Relaxed structures: ZrCu2Sn

In ZrCu2Sn, every Sn atom was replaced by Si or Pb. Each began in the structure of ZrCu2Sn, and the atoms and the lattice relaxed within its symmetry.

ZrCu2Sn (P63/mmc), relaxed in LAK (VASP):
{"group": "P6_3/mmc", "cell": {"a": 4.36, "c": 8.564}, "sites": [["Cu", "4f", "1/3", "2/3", 0.6016], ["Sn", "2a", 0, 0, 0], ["Zr", "2c", "1/3", "2/3", 0.25]]}

ZrCu2Sn (P63/mmc), relaxed in OFR2 (VASP):
{"group": "P6_3/mmc", "cell": {"a": 4.274, "c": 8.372}, "sites": [["Cu", "4f", "1/3", "2/3", 0.6032], ["Sn", "2a", 0, 0, 0], ["Zr", "2c", "1/3", "2/3", 0.25]]}

ZrCu2Si (P63/mmc), relaxed in PBEsol (VASP):
{"group": "P6_3/mmc", "cell": {"a": 4.014, "c": 8.233}, "sites": [["Cu", "4f", "1/3", "2/3", 0.5876], ["Si", "2a", 0, 0, 0], ["Zr", "2c", "1/3", "2/3", 0.25]]}

ZrCu2Si (P63/mmc), relaxed in OFR2 (VASP):
{"group": "P6_3/mmc", "cell": {"a": 4.014, "c": 8.263}, "sites": [["Cu", "4f", "1/3", "2/3", 0.5878], ["Si", "2a", 0, 0, 0], ["Zr", "2c", "1/3", "2/3", 0.25]]}

ZrCu2Pb (P63/mmc), relaxed in PBEsol (VASP):
{"group": "P6_3/mmc", "cell": {"a": 4.354, "c": 8.403}, "sites": [["Cu", "4f", "1/3", "2/3", 0.6066], ["Pb", "2a", 0, 0, 0], ["Zr", "2c", "1/3", "2/3", 0.25]]}

ZrCu2Pb (P63/mmc), relaxed in LAK (VASP):
{"group": "P6_3/mmc", "cell": {"a": 4.444, "c": 8.696}, "sites": [["Cu", "4f", "1/3", "2/3", 0.6074], ["Pb", "2a", 0, 0, 0], ["Zr", "2c", "1/3", "2/3", 0.25]]}

ZrCu2Pb (P63/mmc), relaxed in OFR2 (VASP):
{"group": "P6_3/mmc", "cell": {"a": 4.341, "c": 8.493}, "sites": [["Cu", "4f", "1/3", "2/3", 0.6084], ["Pb", "2a", 0, 0, 0], ["Zr", "2c", "1/3", "2/3", 0.25]]}

ZrCu2Pb (P63/mmc), held on the lattice of ZrCu2Sn, relaxed in r2SCAN (VASP):
{"group": "P6_3/mmc", "cell": {"a": 4.297, "c": 8.437}, "sites": [["Cu", "4f", "1/3", "2/3", 0.6074], ["Pb", "2a", 0, 0, 0], ["Zr", "2c", "1/3", "2/3", 0.25]]}

ZrCu2Pb (P63/mmc), held on the lattice of ZrCu2Sn, relaxed in PBEsol (VASP):
{"group": "P6_3/mmc", "cell": {"a": 4.281, "c": 8.314}, "sites": [["Cu", "4f", "1/3", "2/3", 0.606], ["Pb", "2a", 0, 0, 0], ["Zr", "2c", "1/3", "2/3", 0.25]]}

ZrCu2Pb (P63/mmc), held on the lattice of ZrCu2Sn, relaxed in OFR2 (VASP):
{"group": "P6_3/mmc", "cell": {"a": 4.274, "c": 8.372}, "sites": [["Cu", "4f", "1/3", "2/3", 0.6071], ["Pb", "2a", 0, 0, 0], ["Zr", "2c", "1/3", "2/3", 0.25]]}
